Computed properties of Hg2Tl4TeO (P2/m)

Hg2Tl4TeO was derived from Hg2Tl4SeS (P2/m) by replacing S by O, then replacing Se by Te.

How was it computed?
VASP relaxed the cell in r2SCAN, with PBE PAW potentials (O, Te, Hg, Tl_d), a 520 eV cutoff, Gaussian smearing of 0.02 eV. A copy was also relaxed with PBEsol (VASP) and OFR2 (VASP).

Computing times, on virtual CPUs of a shared AMD EPYC server
Method | k-points | One run
r2SCAN (VASP) | 4×6×4 | not given
PBEsol (VASP) | 4×6×4 | not given
OFR2 (VASP) | 4×6×4 | not given
TASK (GPAW) | 4×6×4 | 5.5 min on 8 CPUs
HSE06 (VASP) | 2×4×2 | not given
One run is the wall time to compute the 8-atom cell from scratch, at fixed geometry with those k-points, plus any analysis of its bands, orbitals and charges, which differs between methods.

A machine-learned potential finds that this structure, once disturbed, distorts and gains at least 6 meV per atom. Optical values are for the mean permittivity over polarisations, from direct transitions, broadened by 0.1 eV or more, and lack excitons, local fields and phonons. They have a k-mesh of their own (6×10×6), which can leave them a few per cent off. Free electrons have Gaussian fillings of 0.2 eV here, and an assumed damping of 0.1 eV. In tests on known metals, the reflectance of orange or red light was typically 5 points off, but up to 30 in coloured ones such as copper and gold. OFR2 is an orbital-free form of r2SCAN, made for metals, which takes the density's Laplacian in place of the kinetic energy density.

Where are the atoms?
The crystal is monoclinic (P2/m). Its primitive cell in fractional coordinates:
a, b, c = 7.511, 4.18, 8.301 Å; α, β, γ = 90°, 106.75°, 90°
O 0.5 0 0.5
Te 0 0.5 0.5
Hg 0 0 0
Hg 0.5 0.5 0
Tl 0.3044 0 0.6969
Tl 0.6956 0 0.3031
Tl 0.3186 0.5 0.3173
Tl 0.6814 0.5 0.6827

What does the calculation predict?
Property | Method and value
Formation energy (eV/atom) | r2SCAN gives −0.296, PBEsol gives −0.209
Volume per atom (Å³) | r2SCAN gives 31.20, PBEsol gives 28.58, OFR2 gives 29.15
Reflectance at 589 nm (%) | r2SCAN gives 43.1, PBEsol gives 49.4, OFR2 gives 47.0
Refractive index at 589 nm | r2SCAN gives 3.82, PBEsol gives 3.51, OFR2 gives 3.58

It has no band gap in r2SCAN. mBJ in the program VASP has no result, as it failed a test of convergence. The hybrid CAM-B3LYP in the program VASP has no result, as it ends with partly filled bands, in which exact exchange at long range can trap a run.

What is known of its stability?
At 0 K, PBEsol finds it unstable, with imaginary vibration at the zone centre (down to 65i cm⁻¹).